Trigonal TaMoCo10 from first principles

The starting structure is that of MoAl5 (R-3c), with half of the Mo replaced by Ta and Al replaced by Co in one ordered arrangement.

VASP relaxed the cell in PBEsol, with PBE PAW potentials (Co, Mo_sv, Ta_pv), a 450 eV cutoff, Gaussian smearing of 0.1 eV. That geometry also served for r2SCAN (VASP) and r2SCAN-L (VASP). A copy was also relaxed with the machine-learned potential SevenNet-l3i5.

Computing times, on virtual CPUs of a shared Intel Xeon server
Method | k-points | One run
PBEsol (VASP) | 8×8×8 | not given
r2SCAN (VASP) | 8×8×8 | not given
r2SCAN-L (VASP) | 8×8×8 | not given
SevenNet-l3i5 | n/a | 1 s on 1 CPU
PBEsol+DMFT (w2dynamics) | 10×10×10 | 17 min on 16 CPUs
One run is the wall time to compute the 12-atom cell from scratch, at fixed geometry with those k-points, plus any analysis of its bands, orbitals and charges, which differs between methods. DMFT's k-points and times are for primitive cells, which can have fewer atoms, and one run covers its bands and all the iterations of its loop.

r2SCAN-L is an orbital-free form of r2SCAN, which takes the density's Laplacian in place of the kinetic energy density. The density of states is a broadened average over interpolated bands, and can be 20% or more from the value at the Fermi level itself. The spins were started parallel, and another order may lie lower.

Trigonal, R-3 (No. 148, hexagonal axes), with a = 4.356 Å, c = 24.384 Å
Co 6c (0, 0, 0.3365), 18f (0.3480, 0.0100, 0.0840), 6c (0, 0, 0.1631)
Mo 3b (0, 0, 1/2)
Ta 3a (0, 0, 0)

Property | Method and value
Formation energy (eV/atom) | PBEsol gives 0.003, SevenNet-l3i5 gives −0.048
Spin moment per atom (μB) | PBEsol gives 0.81, r2SCAN gives 1.10, r2SCAN-L gives 0.95
Volume per atom (Å³) | PBEsol gives 11.13, SevenNet-l3i5 gives 11.62
Bulk modulus (GPa) | SevenNet-l3i5 gives 207
Density of states within 0.4 eV of E_F (states/eV per atom) | PBEsol gives 1.28, r2SCAN gives 0.96, r2SCAN-L gives 1.10

It has no band gap in PBEsol, and the states at the Fermi level are mainly Co d. Dynamical mean-field theory (PBEsol+DMFT in w2dynamics; U = 7.3 eV and J = 0.88 eV on Co d; U = 3.2 eV and J = 0.53 eV on Mo d) describes the paramagnet at 600 K. Such results depend on U and J. The paramagnet is a Fermi liquid. It has a mass enhancement of 1.6 and no large unscreened d moment.

At 0 K, SevenNet-l3i5 finds no imaginary vibration in a supercell of 48 atoms.